Monoclinic Hf2TaWC4 from first principles

Hf2TaWC4 was modelled from Hf2NbWC4 (C2/m; itself made from HfWC2 by substitution) by replacing Nb by Ta.

Method
The geometry is from r2SCAN (VASP, 520 eV cutoff) under symmetry constraints. Values from PBEsol (Quantum ESPRESSO) and the machine-learned potential SevenNet-0 follow a separate relaxation.

Computing times, on virtual CPUs of a shared Intel Xeon server
Method | k-points | One run
r2SCAN (VASP) | 12×12×7 | not given
r2SCAN (GPAW) | 12×12×7 | 7.3 min on 8 CPUs
PBEsol (Quantum ESPRESSO) | 12×12×7 | not given
LAK (VASP) | 12×12×7 | not given
SevenNet-0 | n/a | under 1 s on 1 CPU
One run is the wall time to compute the 8-atom cell from scratch, at fixed geometry with those k-points, plus any analysis of its bands, orbitals and charges, which differs between methods.

The formation energy's elemental references include diamond-cubic C. The density of states is a broadened average over interpolated bands, and can be 20% or more from the value at the Fermi level itself.

Structure
Monoclinic, C2/m (No. 12), with a = 10.622 Å, b = 3.184 Å, c = 5.512 Å, β = 99.9°
C 4i (0.1202, 0, 0.872), 4i (0.6196, 0, 0.376)
Ta 2b (0, 1/2, 0)
Hf 4i (0.2494, 0, 0.250)
W 2c (0, 0, 1/2)

Properties
Property | r2SCAN | PBEsol | SevenNet-0
Formation energy (eV/atom) | −0.785 | −0.713 | −0.666
Volume per atom (Å³) | 11.48 | 11.29 | 11.62
Bulk modulus (GPa) | n/a | n/a | 290
Density of states at E_F (states/eV per atom) | 0.30 | 0.31 | n/a

It has no band gap in r2SCAN, and the states at the Fermi level are mainly W d and Ta d.

Stability
At 0 K, SevenNet-0 finds no imaginary vibration in a supercell of 64 atoms.